Orthorhombic Mn2Fe3Pt4Ni3 from first principles

The starting structure is that of FePt2Ni (P4/mmm), with 1/3 of the Pt replaced by Mn in one ordered arrangement.

Method
PBE: plane-wave DFT (VASP), gave the structure
MACE-MPA-0: machine-learned potential, relaxed for itself
rSCAN: meta-GGA DFT (VASP), at the PBE geometry

Computing times, on virtual CPUs of a shared server
Method | k-points | One run
PBE (VASP) | 9×6×6 | 3.4 min on 12 CPUs
rSCAN (VASP) | 9×6×6 | 15 min on 16 CPUs
MACE-MPA-0 | n/a | under 1 s on 1 CPU
One run is the wall time to compute the 12-atom cell from scratch, at fixed geometry with those k-points, plus any analysis of its bands, orbitals and charges, which differs between methods.

The density of states is a broadened average over interpolated bands, and can be 20% or more from the value at the Fermi level itself. The formation energy's elemental references include antiferromagnetic fcc Mn. The spins were started parallel, and another order may lie lower. The k-mesh alone can make changes of about 3% in the density of states, so its trend here is hardly resolved.

Structure
The crystal is orthorhombic (Amm2). Its primitive cell in POSCAR format:
Mn2Fe3Pt4Ni3
1.0
0 -3.6993 0
-2.6854 0 8.0707
-2.6854 0 -8.0707
Mn Fe Ni Pt
2 3 3 4
Direct
0.5 0.6698 0.8352
0.5 0.8352 0.6698
0 0.0073 0.0073
0 0.3265 0.6602
0 0.6602 0.3265
0 0.5166 0.5166
0 0.8299 0.158
0 0.158 0.8299
0.5 0.1711 0.3362
0.5 0.3362 0.1711
0.5 0.4974 0.9919
0.5 0.9919 0.4974

Properties
Property | PBE | MACE-MPA-0 | rSCAN
Formation energy (eV/atom) | −0.135 | −0.155 | n/a
Spin moment per atom (μB) | 1.59 | n/a | 1.76
Volume per atom (Å³) | 13.36 | 13.39 | n/a
Bulk modulus (GPa) | n/a | 172 | n/a
Density of states within 0.4 eV of E_F (states/eV per atom) | 1.02 | n/a | 0.67

It has no band gap in PBE.

Stability
At 0 K, MACE-MPA-0 finds no imaginary vibration in a supercell of 24 atoms.